Relaxed structures: Ti2Ag

In Ti2Ag, one Ag atom in 9 was replaced by Li or Cu. All runs used one cell of 27 atoms, in which the atoms and the lattice relaxed.

Ti2Ag (I4/mmm), relaxed in HSEsol:
{"group": "I4/mmm", "cell": {"a": 2.917, "c": 11.696}, "sites": [["Ag", "2a", 0, 0, 0], ["Ti", "4e", 0, 0, 0.3278]]}

Li substituting for Ag in Ti2Ag (I4/mmm), 1 in 9, relaxed in r2SCAN:
{"group": "I4/mmm", "cell": {"a": 8.743, "c": 12.033}, "sites": [["Ag", "8h", 0.168, 0.168, 0.5], ["Ag", "8i", 0, 0.3289, 0], ["Li", "2a", 0, 0, 0], ["Ti", "4e", 0, 0, 0.3291], ["Ti", "16m", 0.1663, 0.1663, 0.1736], ["Ti", "16n", 0, 0.3341, 0.3289]]}

Li substituting for Ag in Ti2Ag (I4/mmm), 1 in 9, relaxed in PBEsol:
{"group": "I4/mmm", "cell": {"a": 8.62, "c": 12.025}, "sites": [["Ag", "8h", 0.1681, 0.1681, 0.5], ["Ag", "8i", 0, 0.3286, 0], ["Li", "2a", 0, 0, 0], ["Ti", "4e", 0, 0, 0.3297], ["Ti", "16m", 0.1663, 0.1663, 0.1738], ["Ti", "16n", 0, 0.3342, 0.3291]]}

Li substituting for Ag in Ti2Ag (I4/mmm), 1 in 9, relaxed in HSE06:
{"group": "I4/mmm", "cell": {"a": 8.775, "c": 11.974}, "sites": [["Ag", "8h", 0.1681, 0.1681, 0.5], ["Ag", "8i", 0, 0.3289, 0], ["Li", "2a", 0, 0, 0], ["Ti", "4e", 0, 0, 0.3279], ["Ti", "16m", 0.1662, 0.1662, 0.1749], ["Ti", "16n", 0, 0.334, 0.3277]]}

Li substituting for Ag in Ti2Ag (I4/mmm), 1 in 9, relaxed in HSEsol:
{"group": "I4/mmm", "cell": {"a": 8.7, "c": 11.81}, "sites": [["Ag", "8h", 0.1681, 0.1681, 0.5], ["Ag", "8i", 0, 0.3297, 0], ["Li", "2a", 0, 0, 0], ["Ti", "4e", 0, 0, 0.3284], ["Ti", "16m", 0.1662, 0.1662, 0.1742], ["Ti", "16n", 0, 0.334, 0.3284]]}

Cu substituting for Ag in Ti2Ag (I4/mmm), 1 in 9, relaxed in r2SCAN:
{"group": "I4/mmm", "cell": {"a": 8.813, "c": 11.738}, "sites": [["Ag", "8h", 0.1662, 0.1662, 0.5], ["Ag", "8i", 0, 0.3308, 0], ["Cu", "2a", 0, 0, 0], ["Ti", "4e", 0, 0, 0.3279], ["Ti", "16m", 0.1653, 0.1653, 0.169], ["Ti", "16n", 0, 0.333, 0.3284]]}

Cu substituting for Ag in Ti2Ag (I4/mmm), 1 in 9, relaxed in PBEsol:
{"group": "I4/mmm", "cell": {"a": 8.688, "c": 11.745}, "sites": [["Ag", "8h", 0.1663, 0.1663, 0.5], ["Ag", "8i", 0, 0.3307, 0], ["Cu", "2a", 0, 0, 0], ["Ti", "4e", 0, 0, 0.328], ["Ti", "16m", 0.1653, 0.1653, 0.1693], ["Ti", "16n", 0, 0.333, 0.3284]]}

Cu substituting for Ag in Ti2Ag (I4/mmm), 1 in 9, relaxed in HSE06:
{"group": "I4/mmm", "cell": {"a": 8.825, "c": 11.737}, "sites": [["Ag", "8h", 0.1664, 0.1664, 0.5], ["Ag", "8i", 0, 0.3307, 0], ["Cu", "2a", 0, 0, 0], ["Ti", "4e", 0, 0, 0.327], ["Ti", "16m", 0.1655, 0.1655, 0.1709], ["Ti", "16n", 0, 0.3331, 0.3273]]}

Cu substituting for Ag in Ti2Ag (I4/mmm), 1 in 9, relaxed in HSEsol:
{"group": "I4/mmm", "cell": {"a": 8.744, "c": 11.593}, "sites": [["Ag", "8h", 0.1663, 0.1663, 0.5], ["Ag", "8i", 0, 0.3311, 0], ["Cu", "2a", 0, 0, 0], ["Ti", "4e", 0, 0, 0.3274], ["Ti", "16m", 0.1655, 0.1655, 0.1702], ["Ti", "16n", 0, 0.333, 0.3278]]}
